Relaxed structures: In3P2As

In In3P2As, a fraction x of the As atoms was replaced by Sb. Every composition used one cell of 12 atoms with 2 of these sites, and the atoms and the lattice relaxed.

In6P4SbAs (Pm), relaxed in r2SCAN (VASP):
{"group": "Pm", "cell": {"a": 6.033, "b": 4.275, "c": 12.844, "beta": 90.01}, "sites": [["As", "1b", 0.7499, 0.5, 0.1737], ["In", "1a", 0.0052, 0, 0.1701], ["In", "1a", 0.0391, 0, 0.8322], ["In", "1a", 0.9902, 0, 0.4976], ["In", "1b", 0.489, 0.5, 0.6514], ["In", "1b", 0.4893, 0.5, 0.0105], ["In", "1b", 0.4893, 0.5, 0.3381], ["P", "1a", 0.2472, 0, 0.3362], ["P", "1a", 0.25, 0, 0.6574], ["P", "1a", 0.2518, 0, 0.0062], ["P", "1b", 0.7496, 0.5, 0.4953], ["Sb", "1b", 0.7494, 0.5, 0.8312]]}

In6P4SbAs (Pm), relaxed in PBEsol (VASP):
{"group": "Pm", "cell": {"a": 6.015, "b": 4.251, "c": 12.801, "beta": 90.01}, "sites": [["As", "1b", 0.7498, 0.5, 0.174], ["In", "1a", 0.0059, 0, 0.1701], ["In", "1a", 0.0408, 0, 0.8321], ["In", "1a", 0.99, 0, 0.4974], ["In", "1b", 0.4888, 0.5, 0.3385], ["In", "1b", 0.4889, 0.5, 0.6511], ["In", "1b", 0.4895, 0.5, 0.0107], ["P", "1a", 0.247, 0, 0.3363], ["P", "1a", 0.2496, 0, 0.6574], ["P", "1a", 0.2517, 0, 0.006], ["P", "1b", 0.7497, 0.5, 0.4953], ["Sb", "1b", 0.7484, 0.5, 0.831]]}

In3P2Sb (Pmm2), relaxed in PBEsol (VASP):
{"group": "Pmm2", "cell": {"a": 4.299, "b": 12.954, "c": 6.086}, "sites": [["In", "1b", 0, 0.5, 0.0152], ["In", "1c", 0.5, 0, 0.5155], ["In", "2g", 0, 0.1701, 0.9654], ["In", "2h", 0.5, 0.3485, 0.517], ["P", "1a", 0, 0, 0.7468], ["P", "1d", 0.5, 0.5, 0.2513], ["P", "2g", 0, 0.3426, 0.7527], ["Sb", "2h", 0.5, 0.1738, 0.2506]]}
